Relaxed structures: TiMo3S6Se2

One point defect at a time was put into TiMo3S6Se2: Mo vacancy (site 3 of 3); Ti-on-Mo antisite (site 3 of 3). The perfect cell has 24 atoms. Its lattice was held, and the atoms relaxed.

TiMo3S6Se2 (Pm), relaxed in r2SCAN+D3(BJ):
{"group": "Pm", "cell": {"a": 5.622, "b": 3.229, "c": 12.393, "beta": 90.08}, "sites": [["Mo", "1a", 0.1709, 0, 0.7484], ["Mo", "1a", 0.836, 0, 0.2472], ["Mo", "1b", 0.6652, 0.5, 0.7487], ["S", "1a", 0.1666, 0, 0.1236], ["S", "1a", 0.8345, 0, 0.6269], ["S", "1b", 0.3348, 0.5, 0.6246], ["S", "1b", 0.3353, 0.5, 0.8719], ["S", "1b", 0.6671, 0.5, 0.3682], ["S", "1b", 0.6679, 0.5, 0.125], ["Se", "1a", 0.1665, 0, 0.3855], ["Se", "1a", 0.8357, 0, 0.885], ["Ti", "1b", 0.3195, 0.5, 0.2451]]}

TiMo3S6Se2 (Pm), relaxed in rVV10:
{"group": "Pm", "cell": {"a": 5.708, "b": 3.276, "c": 12.485, "beta": 90.2}, "sites": [["Mo", "1a", 0.6658, 0, 0.7483], ["Mo", "1b", 0.1719, 0.5, 0.7481], ["Mo", "1b", 0.8302, 0.5, 0.2476], ["S", "1a", 0.335, 0, 0.6234], ["S", "1a", 0.3366, 0, 0.8724], ["S", "1a", 0.6658, 0, 0.3698], ["S", "1a", 0.6672, 0, 0.1236], ["S", "1b", 0.1645, 0.5, 0.1244], ["S", "1b", 0.8349, 0.5, 0.626], ["Se", "1b", 0.1658, 0.5, 0.3858], ["Se", "1b", 0.8373, 0.5, 0.8863], ["Ti", "1a", 0.3249, 0, 0.2443]]}

TiMo3S6Se2 (Pm), relaxed in r2SCAN+rVV10:
{"group": "Pm", "cell": {"a": 5.631, "b": 3.233, "c": 12.477, "beta": 90.09}, "sites": [["Mo", "1a", 0.1709, 0, 0.7484], ["Mo", "1a", 0.8353, 0, 0.2472], ["Mo", "1b", 0.6651, 0.5, 0.7487], ["S", "1a", 0.1663, 0, 0.1245], ["S", "1a", 0.8345, 0, 0.6277], ["S", "1b", 0.3347, 0.5, 0.6252], ["S", "1b", 0.3353, 0.5, 0.8712], ["S", "1b", 0.6672, 0.5, 0.3676], ["S", "1b", 0.6681, 0.5, 0.1256], ["Se", "1a", 0.1663, 0, 0.3845], ["Se", "1a", 0.8358, 0, 0.8842], ["Ti", "1b", 0.3204, 0.5, 0.2451]]}

A neutral Mo vacancy (site 3 of 3) in TiMo3S6Se2 (Pm), 24-atom cell, relaxed in r2SCAN+D3(BJ) (doubtful: the cell, or its vacuum, may be too small for this result):
23
Lattice="0 -6.4571 0 5.6217 -3.2285 0.0037 0.01 3.2285 12.3928" pbc="T T T"
S 4.69 -6.471 1.546
S 4.699 -3.241 1.54
S 1.877 -4.854 1.56
S 1.865 -1.643 1.581
Ti 3.827 -4.856 3.047
Mo 0.924 -3.258 3.082
Ti 3.831 -1.629 3.054
Mo 0.932 -0.006 3.078
S 1.881 -4.86 4.585
S 1.873 -1.631 4.575
Se 4.687 -6.473 4.791
Se 4.692 -3.25 4.783
S 3.618 -1.802 7.539
S 0.867 -0.088 7.732
S 3.726 -4.967 7.903
S 0.778 -3.278 7.943
Mo 1.84 -4.858 9.156
Mo 4.57 -3.135 9.224
Mo 2.013 -1.644 9.213
S 3.913 -1.319 10.556
S 3.419 -4.461 10.938
Se 0.866 -0.086 10.876
Se 1.452 -3.304 11.119

A neutral Mo vacancy (site 3 of 3) in TiMo3S6Se2 (Pm), 24-atom cell, relaxed in rVV10 (doubtful: the cell, or its vacuum, may be too small for this result):
23
Lattice="0 -6.5516 0 5.7078 -3.2758 0.0095 0.0229 3.2758 12.4849" pbc="T T T"
S 4.775 -6.571 1.562
S 1.914 -4.929 1.556
S 4.783 -3.293 1.554
S 1.902 -1.674 1.582
Ti 3.875 -4.931 3.059
Mo 0.964 -3.312 3.11
Ti 3.881 -1.658 3.069
Mo 0.973 -0.01 3.103
S 1.926 -4.937 4.635
S 1.916 -1.659 4.623
Se 4.769 -6.572 4.843
Se 4.773 -3.303 4.832
S 3.673 -1.826 7.588
S 0.884 -0.081 7.784
S 3.786 -5.026 7.942
S 0.782 -3.318 8.002
Mo 1.876 -4.92 9.219
Mo 4.645 -3.177 9.305
Mo 2.046 -1.662 9.285
S 3.971 -1.338 10.653
S 3.492 -4.539 11.02
Se 0.885 -0.074 10.981
Se 1.456 -3.344 11.216

A neutral Mo vacancy (site 3 of 3) in TiMo3S6Se2 (Pm), 24-atom cell, relaxed in r2SCAN+rVV10 (doubtful: the cell, or its vacuum, may be too small for this result):
23
Lattice="0 -6.4663 0 5.6306 -3.2332 0.004 0.0106 3.2332 12.477" pbc="T T T"
S 4.699 -6.481 1.566
S 1.88 -4.861 1.579
S 4.707 -3.246 1.561
S 1.869 -1.645 1.599
Ti 3.834 -4.863 3.069
Mo 0.927 -3.263 3.102
Ti 3.838 -1.631 3.075
Mo 0.935 -0.007 3.099
S 1.885 -4.867 4.608
S 1.876 -1.634 4.598
Se 4.697 -6.482 4.815
Se 4.701 -3.254 4.807
S 3.621 -1.81 7.597
S 0.87 -0.087 7.795
S 3.727 -4.97 7.96
S 0.775 -3.282 8.01
Mo 1.843 -4.863 9.221
Mo 4.577 -3.14 9.288
Mo 2.017 -1.649 9.276
S 3.921 -1.32 10.616
Se 0.868 -0.085 10.94
S 3.427 -4.468 11.002
Se 1.456 -3.308 11.186

A neutral Ti-on-Mo antisite (site 3 of 3) in TiMo3S6Se2 (Pm), 24-atom cell, relaxed in r2SCAN+D3(BJ):
24
Lattice="0 -6.4571 0 5.6217 -3.2285 0.0037 0.01 3.2285 12.3928" pbc="T T T"
S 4.684 -6.457 1.539
S 4.686 -3.229 1.545
S 1.861 -4.844 1.552
S 1.861 -1.613 1.552
Ti 3.814 -4.843 3.041
Ti 3.814 -1.614 3.041
Mo 0.927 -3.229 3.066
Mo 0.928 0 3.07
S 1.87 -4.842 4.573
S 1.87 -1.616 4.573
Se 4.689 -6.457 4.78
Se 4.685 -3.229 4.784
S 3.749 -4.837 7.744
S 3.749 -1.621 7.744
S 0.951 -3.229 7.795
S 0.931 0 7.772
Ti 4.662 -6.457 9.263
Mo 1.91 -4.852 9.276
Mo 4.651 -3.229 9.273
Mo 1.91 -1.605 9.276
S 3.753 -4.842 10.797
S 3.753 -1.616 10.797
Se 0.943 -3.229 10.946
Se 0.932 0 10.961

A neutral Ti-on-Mo antisite (site 3 of 3) in TiMo3S6Se2 (Pm), 24-atom cell, relaxed in rVV10:
24
Lattice="0 -6.5516 0 5.7078 -3.2758 0.0095 0.0229 3.2758 12.4849" pbc="T T T"
S 1.9 -4.916 1.543
S 1.9 -1.636 1.543
S 4.777 -6.552 1.562
S 4.778 -3.276 1.569
Ti 3.851 -4.915 3.054
Mo 0.984 -3.276 3.092
Ti 3.851 -1.637 3.054
Mo 0.984 0 3.098
S 1.919 -4.912 4.628
S 1.919 -1.639 4.628
Se 4.776 -6.552 4.823
Se 4.773 -3.276 4.827
S 3.806 -4.909 7.795
S 0.96 -3.276 7.841
S 3.806 -1.642 7.795
S 0.946 0 7.822
Ti 4.735 -6.552 9.333
Mo 1.934 -4.916 9.344
Mo 4.723 -3.276 9.345
Mo 1.934 -1.636 9.344
S 3.808 -4.915 10.888
S 3.808 -1.637 10.888
Se 0.949 -3.276 11.052
Se 0.945 0 11.063

A neutral Ti-on-Mo antisite (site 3 of 3) in TiMo3S6Se2 (Pm), 24-atom cell, relaxed in r2SCAN+rVV10:
24
Lattice="0 -6.4663 0 5.6306 -3.2332 0.004 0.0106 3.2332 12.477" pbc="T T T"
S 4.693 -6.466 1.558
S 1.864 -4.851 1.57
S 4.694 -3.233 1.564
S 1.864 -1.615 1.57
Ti 3.821 -4.85 3.062
Mo 0.929 -3.233 3.086
Ti 3.821 -1.616 3.062
Mo 0.929 0 3.09
S 1.873 -4.849 4.595
S 1.873 -1.618 4.595
Se 4.698 -6.466 4.804
Se 4.694 -3.233 4.808
S 3.755 -4.843 7.806
S 3.755 -1.623 7.806
S 0.932 0 7.834
S 0.953 -3.233 7.858
Ti 4.669 -6.466 9.326
Mo 1.913 -4.859 9.34
Mo 4.658 -3.233 9.337
Mo 1.913 -1.607 9.34
S 3.759 -4.848 10.862
S 3.759 -1.618 10.862
Se 0.945 -3.233 11.011
Se 0.933 0 11.027
